Relaxed structures: Li2SiMoTe6

In Li2SiMoTe6, one Te atom in 18 (site 2 of 5) was replaced by Se, Br or I. All runs used one cell of 30 atoms, in which the atoms and the lattice relaxed.

Li2SiMoTe6 (Cm), relaxed in PBE (GPAW):
{"group": "Cm", "cell": {"a": 12.482, "b": 8.405, "c": 7.186, "beta": 122.38}, "sites": [["Li", "4b", 0.494, 0.2769, 0.9481], ["Mo", "2a", 0.366, 0.5, 0.4712], ["Si", "2a", 0.146, 0, 0.5626], ["Te", "2a", 0.1767, 0.5, 0.09], ["Te", "2a", 0.1866, 0, 0.2561], ["Te", "2a", 0.2892, 0.5, 0.7333], ["Te", "2a", 0.3424, 0, 0.9435], ["Te", "4b", 0.0026, 0.2469, 0.5235]]}

Se substituting for Te (site 2 of 5) in Li2SiMoTe6 (Cm), 1 in 18, relaxed in PBE (GPAW):
30
Lattice="0 8.3719 0 8.3901 0 6.3943 10.2055 -4.186 -5.6703" pbc="T T T"
Te 11.498 4.186 -4.094
Mo 6.68 4.186 -2.95
Mo 12.87 0 -2.699
Te 8.151 -2.103 -2.532
Te 8.151 2.103 -2.532
Te 14.37 -2.075 -2.347
Te 14.37 2.075 -2.347
Si 9.779 4.186 -2.266
Te 4.623 4.186 -1.475
Te 10.87 0 -1.148
Te 4.436 0 -0.191
Li 6.302 2.33 -0.07
Li 6.302 6.041 -0.07
Te 10.72 4.186 0.066
Li 12.585 -1.876 0.169
Li 12.585 1.876 0.169
Te 16.861 0 0.319
Te 1.809 4.186 0.649
Te 7.952 0 0.918
Te 14.327 4.186 1.078
Te 7.517 4.186 1.825
Te 13.702 0 2.083
Mo 8.794 0 3.254
Te 10.295 2.076 3.556
Si 5.774 4.186 3.636
Te 10.295 6.295 3.556
Si 11.924 0 3.862
Se 6.98 0 4.718
Li 8.401 1.801 6.058
Li 8.401 6.571 6.058

I substituting for Te (site 2 of 5) in Li2SiMoTe6 (Cm), 1 in 18, spin-polarized, relaxed in PBE (GPAW) (doubtful):
30
Lattice="0 8.4125 0 8.624 0 6.2097 10.7687 -4.2063 -5.8622" pbc="T T T"
Li 10.293 -2.272 -5.392
Li 10.293 2.272 -5.392
Te 11.926 4.206 -4.136
Mo 13.224 0 -3.192
Mo 6.955 4.206 -3.145
Te 14.847 -1.991 -2.765
Te 14.847 1.991 -2.765
Te 8.576 -2.228 -2.614
Te 8.576 2.228 -2.614
Si 10.28 4.206 -2.273
Te 4.938 4.206 -1.617
Te 11.352 0 -1.49
Te 5.008 0 -0.284
Li 13.161 -1.858 -0.222
Li 13.161 1.858 -0.222
Li 6.667 2.403 -0.171
Li 6.667 6.01 -0.171
Te 11.361 4.206 -0.017
Te 17.237 0 0.061
Te 1.563 4.206 0.315
Te 8.481 0 0.619
Te 14.903 4.206 0.668
Te 14.453 0 1.605
Te 7.631 4.206 1.864
Mo 9.429 0 2.898
Te 11.074 1.935 3.048
Te 11.074 6.478 3.048
Si 5.725 4.206 3.474
Si 12.76 0 3.579
I 7.339 0 4.585
